Relaxed structures: K2AuSbCl6

In K2AuSbCl6, every Sb atom was replaced by P, Sc, Y or In. Each began in the structure of K2AuSbCl6, and the atoms and the lattice relaxed within its symmetry.

K2AuSbCl6 (Fm-3m), unstable to distortion according to a learned potential, relaxed in PBE (SIESTA):
{"group": "Fm-3m", "cell": {"a": 10.762}, "sites": [["Au", "4b", 0, 0, 0.5], ["Cl", "24e", 0, 0, 0.249], ["K", "8c", 0.25, 0.25, 0.25], ["Sb", "4a", 0, 0, 0]]}

K2AuPCl6 (Fm-3m), unstable to distortion according to a learned potential, relaxed in PBEsol (VASP):
{"group": "Fm-3m", "cell": {"a": 9.978}, "sites": [["Au", "4b", 0, 0, 0.5], ["Cl", "24e", 0, 0, 0.24], ["K", "8c", 0.25, 0.25, 0.25], ["P", "4a", 0, 0, 0]]}

K2AuPCl6 (Fm-3m), unstable to distortion according to a learned potential, relaxed in PBE (SIESTA):
{"group": "Fm-3m", "cell": {"a": 10.266}, "sites": [["Au", "4b", 0, 0, 0.5], ["Cl", "24e", 0, 0, 0.2377], ["K", "8c", 0.25, 0.25, 0.25], ["P", "4a", 0, 0, 0]]}

K2AuScCl6 (Fm-3m), unstable to distortion according to a learned potential, relaxed in r2SCAN (VASP):
{"group": "Fm-3m", "cell": {"a": 10.327}, "sites": [["Au", "4b", 0, 0, 0.5], ["Cl", "24e", 0, 0, 0.2403], ["K", "8c", 0.25, 0.25, 0.25], ["Sc", "4a", 0, 0, 0]]}

K2AuScCl6 (Fm-3m), unstable to distortion according to a learned potential, relaxed in PBEsol (VASP):
{"group": "Fm-3m", "cell": {"a": 10.217}, "sites": [["Au", "4b", 0, 0, 0.5], ["Cl", "24e", 0, 0, 0.2413], ["K", "8c", 0.25, 0.25, 0.25], ["Sc", "4a", 0, 0, 0]]}

K2AuScCl6 (Fm-3m), unstable to distortion according to a learned potential, relaxed in PBE (SIESTA):
{"group": "Fm-3m", "cell": {"a": 10.459}, "sites": [["Au", "4b", 0, 0, 0.5], ["Cl", "24e", 0, 0, 0.2379], ["K", "8c", 0.25, 0.25, 0.25], ["Sc", "4a", 0, 0, 0]]}

K2AuYCl6 (Fm-3m), unstable to distortion according to a learned potential, relaxed in r2SCAN (VASP):
{"group": "Fm-3m", "cell": {"a": 10.611}, "sites": [["Au", "4b", 0, 0, 0.5], ["Cl", "24e", 0, 0, 0.2461], ["K", "8c", 0.25, 0.25, 0.25], ["Y", "4a", 0, 0, 0]]}

K2AuYCl6 (Fm-3m), unstable to distortion according to a learned potential, relaxed in PBEsol (VASP):
{"group": "Fm-3m", "cell": {"a": 10.495}, "sites": [["Au", "4b", 0, 0, 0.5], ["Cl", "24e", 0, 0, 0.2471], ["K", "8c", 0.25, 0.25, 0.25], ["Y", "4a", 0, 0, 0]]}

K2AuYCl6 (Fm-3m), unstable to distortion according to a learned potential, relaxed in PBE (SIESTA):
{"group": "Fm-3m", "cell": {"a": 10.738}, "sites": [["Au", "4b", 0, 0, 0.5], ["Cl", "24e", 0, 0, 0.2439], ["K", "8c", 0.25, 0.25, 0.25], ["Y", "4a", 0, 0, 0]]}

K2AuInCl6 (Fm-3m), unstable to distortion according to a learned potential, relaxed in r2SCAN (VASP):
{"group": "Fm-3m", "cell": {"a": 10.377}, "sites": [["Au", "4b", 0, 0, 0.5], ["Cl", "24e", 0, 0, 0.2438], ["In", "4a", 0, 0, 0], ["K", "8c", 0.25, 0.25, 0.25]]}

K2AuInCl6 (Fm-3m), unstable to distortion according to a learned potential, relaxed in PBEsol (VASP):
{"group": "Fm-3m", "cell": {"a": 10.286}, "sites": [["Au", "4b", 0, 0, 0.5], ["Cl", "24e", 0, 0, 0.2467], ["In", "4a", 0, 0, 0], ["K", "8c", 0.25, 0.25, 0.25]]}

K2AuInCl6 (Fm-3m), unstable to distortion according to a learned potential, relaxed in PBE (SIESTA):
{"group": "Fm-3m", "cell": {"a": 10.571}, "sites": [["Au", "4b", 0, 0, 0.5], ["Cl", "24e", 0, 0, 0.2438], ["In", "4a", 0, 0, 0], ["K", "8c", 0.25, 0.25, 0.25]]}

K2AuYCl6 (Fm-3m), held on the lattice of K2AuSbCl6, relaxed in r2SCAN (VASP):
{"group": "Fm-3m", "cell": {"a": 10.572}, "sites": [["Au", "4b", 0, 0, 0.5], ["Cl", "24e", 0, 0, 0.2464], ["K", "8c", 0.25, 0.25, 0.25], ["Y", "4a", 0, 0, 0]]}

K2AuYCl6 (Fm-3m), held on the lattice of K2AuSbCl6, relaxed in PBEsol (VASP):
{"group": "Fm-3m", "cell": {"a": 10.47}, "sites": [["Au", "4b", 0, 0, 0.5], ["Cl", "24e", 0, 0, 0.2473], ["K", "8c", 0.25, 0.25, 0.25], ["Y", "4a", 0, 0, 0]]}

K2AuYCl6 (Fm-3m), held on the lattice of K2AuSbCl6, relaxed in PBE (SIESTA):
{"group": "Fm-3m", "cell": {"a": 10.764}, "sites": [["Au", "4b", 0, 0, 0.5], ["Cl", "24e", 0, 0, 0.2437], ["K", "8c", 0.25, 0.25, 0.25], ["Y", "4a", 0, 0, 0]]}
